Relaxed structures: Nb2Co3Ag

One point defect at a time was put into Nb2Co3Ag: Ag-on-Co antisite (site 1 of 3); Nb-on-Ag antisite. The perfect cell has 36 atoms. Its lattice was held, and the atoms relaxed.

Nb2Co3Ag (Ama2), relaxed in PBEsol:
{"group": "Ama2", "cell": {"a": 7.765, "b": 8.275, "c": 5.075}, "sites": [["Ag", "4b", 0.25, 0.445, 0.2323], ["Co", "4a", 0, 0, 0.047], ["Co", "4b", 0.25, 0.1633, 0.0633], ["Co", "4b", 0.25, 0.3827, 0.743], ["Nb", "8c", 0.0541, 0.1774, 0.4572]]}

A neutral Ag-on-Co antisite (site 1 of 3) in Nb2Co3Ag (Ama2), 36-atom cell, relaxed in PBEsol:
36
Lattice="-7.7652 0 0 0 8.2752 0 0 4.1376 -7.6126" pbc="T T T"
Co -5.917 5.537 -7.291
Co -1.849 11.014 -7.291
Co 0 4.138 -7.247
Co -1.933 5.167 -6.36
Ag -5.855 7.835 -6.415
Ag -1.911 8.715 -6.415
Co -5.832 11.384 -6.36
Nb -7.374 5.602 -5.266
Nb -4.316 5.681 -5.27
Nb -3.449 10.87 -5.27
Nb -0.391 10.948 -5.266
Co -3.883 8.275 -4.867
Co 0 8.275 -4.795
Co -1.972 6.927 -4.723
Co -5.793 9.623 -4.723
Ag -5.784 3.699 -3.906
Ag -1.982 4.576 -3.906
Co -5.797 7.299 -3.845
Co -1.968 9.252 -3.845
Nb -0.452 6.762 -2.791
Nb -7.314 9.788 -2.791
Nb -3.485 6.808 -2.717
Nb -4.28 9.742 -2.717
Co -3.883 4.138 -2.283
Co 0 4.138 -2.344
Co -1.945 2.782 -2.226
Co -5.82 5.494 -2.226
Ag -6.009 7.818 -1.385
Ag -1.756 8.732 -1.385
Co -5.823 3.188 -1.299
Co -1.942 5.087 -1.299
Nb -3.432 2.749 -0.212
Nb -0.396 2.687 -0.226
Nb -4.333 5.526 -0.212
Nb -7.37 5.588 -0.226
Ag -3.883 8.275 -0.011

A neutral Nb-on-Ag antisite in Nb2Co3Ag (Ama2), 36-atom cell, spin-polarized, relaxed in PBEsol:
36
Lattice="-7.7652 0 0 0 8.2752 0 0 4.1376 -7.6126" pbc="T T T"
Co -3.883 4.152 -7.375
Co 0 4.152 -7.375
Co -1.941 11.025 -7.363
Co -5.824 5.502 -7.305
Ag -5.824 7.838 -6.439
Ag -1.941 8.741 -6.401
Co -5.824 11.473 -6.379
Co -1.941 4.942 -6.295
Nb -7.316 5.614 -5.301
Nb -4.332 5.614 -5.301
Nb -3.449 10.958 -5.302
Nb -0.434 10.958 -5.302
Co -1.941 6.86 -4.792
Co -7.764 8.231 -4.818
Co -3.884 8.231 -4.818
Co -5.824 9.621 -4.741
Ag -5.824 3.684 -3.907
Nb -1.941 4.653 -3.812
Co -5.824 7.308 -3.832
Co -1.941 9.161 -3.836
Nb -7.347 1.493 -2.735
Nb -4.301 1.493 -2.735
Nb -3.472 6.874 -2.72
Nb -0.411 6.874 -2.72
Co -7.757 4.154 -2.365
Co -3.891 4.154 -2.365
Co -1.941 2.746 -2.315
Co -5.824 5.496 -2.206
Co -5.824 3.154 -1.302
Co -1.941 5.028 -1.281
Ag -5.824 7.824 -1.348
Ag -1.941 8.766 -1.328
Nb -3.458 2.716 -0.237
Nb -0.425 2.716 -0.237
Nb -7.356 5.613 -0.219
Nb -4.292 5.613 -0.219
